Crystal record: NbTaSeTe3 (P3m1)

NbTaSeTe3 was derived from WReSeTe3 (P3m1; itself made from WTe2 by substitution) by replacing Re by Ta, then replacing W by Nb.

How was it computed?
We optimised the atoms and lattice with plane-wave rev-vdW-DF2 in VASP, keeping the symmetry.

Computing times, on virtual CPUs of a shared server
Method | k-points | One run
rev-vdW-DF2 (VASP) | 12×12×3 | 3.1 min on 1 CPU
r2SCAN (VASP) | 12×12×3 | 6.7 min on 2 CPUs
One run is the wall time to compute the 6-atom cell from scratch, at fixed geometry with those k-points, plus any analysis of its bands, orbitals and charges, which differs between methods.

The density of states is a broadened average over interpolated bands, and can be 20% or more from the value at the Fermi level itself.

Where are the atoms?
{"space_group": "P3m1 (No. 156)", "abc_angstrom": [3.614, 3.614, 13.648], "angles": [90, 90, 120], "sites": [["Se", "1b", 0.3333, 0.6667, 0.1226], ["Te", "1c", 0.6667, 0.3333, 0.8907], ["Te", "1c", 0.6667, 0.3333, 0.6178], ["Te", "1b", 0.3333, 0.6667, 0.3771], ["Nb", "1c", 0.6667, 0.3333, 0.2379], ["Ta", "1b", 0.3333, 0.6667, 0.7538]]}

What does the calculation predict?
Property | rev-vdW-DF2
Formation energy (eV/atom) | −0.470
Volume per atom (Å³) | 25.73
Density of states at E_F (states/eV per atom) | 1.01

It has no band gap in rev-vdW-DF2, and the states at the Fermi level are mainly Nb d and Ta d. Local-orbital vdW-DF2 in the program SIESTA disagrees on the volume per atom, giving 30.41 Å³.